Relaxed structures: WReO6

Hydrostatic pressure was applied to WReO6. The atoms and the lattice relaxed at each pressure.

WReO6 (P4/mmm), at 4 GPa, relaxed in PBEsol (VASP):
{"group": "P4/mmm", "cell": {"a": 3.768, "c": 7.538}, "sites": [["O", "2e", 0, 0.5, 0.5], ["O", "2f", 0, 0.5, 0], ["O", "2g", 0, 0, 0.2474], ["Re", "1a", 0, 0, 0], ["W", "1b", 0, 0, 0.5]]}

WReO6 (P4/mmm), at 8 GPa, relaxed in PBEsol (VASP):
{"group": "P4/mmm", "cell": {"a": 3.75, "c": 7.502}, "sites": [["O", "2e", 0, 0.5, 0.5], ["O", "2f", 0, 0.5, 0], ["O", "2g", 0, 0, 0.2475], ["Re", "1a", 0, 0, 0], ["W", "1b", 0, 0, 0.5]]}

WReO6 (P4/mmm), at 12 GPa, relaxed in PBEsol (VASP):
{"group": "P4/mmm", "cell": {"a": 3.733, "c": 7.468}, "sites": [["O", "2e", 0, 0.5, 0.5], ["O", "2f", 0, 0.5, 0], ["O", "2g", 0, 0, 0.2475], ["Re", "1a", 0, 0, 0], ["W", "1b", 0, 0, 0.5]]}
